Orthorhombic PbNa2GeO4 from first principles

PbNa2GeO4 was built from SrAg2GeO4 (I222) by replacing Sr by Pb, then replacing Ag by Na.

r2SCAN: meta-GGA DFT (VASP), gave the structure
HSE06: hybrid DFT (VASP), relaxed for itself
PBEsol: plane-wave DFT (VASP), relaxed for itself

Computing times, on virtual CPUs of a shared Intel Xeon server
Method | k-points | One run
r2SCAN (VASP) | 6×6×6 | 4.1 min on 2 CPUs
PBEsol (VASP) | 6×6×6 | 57 s on 1 CPU
mBJ (VASP) | 6×6×6 | 2.5 min on 1 CPU
HSE06 (VASP) | 3×3×3 | 5.3 min on 4 CPUs
SCAN0 (VASP) | 3×3×3 | 5.6 min on 4 CPUs
One run is the wall time to compute the 8-atom cell from scratch, at fixed geometry with those k-points, plus any analysis of its bands, orbitals and charges, which differs between methods. Semilocal runs correct the energies, forces and stresses of HSE06 (VASP) and SCAN0 (VASP) for a coarse k-mesh, and a single run's time leaves them out.

To within 0.02 Å, the relaxed crystal has the higher symmetry I-42m. A machine-learned potential finds that this structure, once disturbed, distorts and gains at least 56 meV per atom. In a test of crystals so near a higher symmetry, about one in twenty had stopped over 1 meV per atom short of its minimum. Spin-orbit coupling is left out of the properties listed below, though the crystal holds Pb. The HSE06 k-mesh is coarse, which can put its gap about 0.05 eV off.

data_PbNa2GeO4
_symmetry_space_group_name_H-M 'I222'
_symmetry_Int_Tables_number 23
_cell_length_a 5.751
_cell_length_b 5.752
_cell_length_c 6.74
_cell_angle_alpha 90
_cell_angle_beta 90
_cell_angle_gamma 90
loop_
_atom_site_label
_atom_site_fract_x
_atom_site_fract_y
_atom_site_fract_z
O1 0.1802 0.3198 0.1481
Ge1 0 0.5 0
Pb1 0.5 0 0
Na1 0 0 0.2499

At 0 K, the machine-learned potential MACE-MPA-0 finds it unstable, with imaginary vibration at the zone centre (down to 153i cm⁻¹).

Property | Method and value
Band gap (eV) | r2SCAN gives 3.27, HSE06 gives 3.94, PBEsol gives 2.75
Formation energy (eV/atom) | r2SCAN gives −1.729, HSE06 gives −1.575, PBEsol gives −1.598
Volume per atom (Å³) | r2SCAN gives 13.94, HSE06 gives 14.05, PBEsol gives 13.93
Harmonic-mean electron mass (m_e) | PBEsol gives 0.727

In r2SCAN the gap is indirect; the valence edge is mainly O p and Pb s. SCAN0 typically makes a semiconductor's gap 0.7 eV too wide. The hybrid SCAN0 in the program VASP disagrees on the band gap, giving 4.96 eV. TASK in the program GPAW has no result, as it didn't converge within the allowed steps.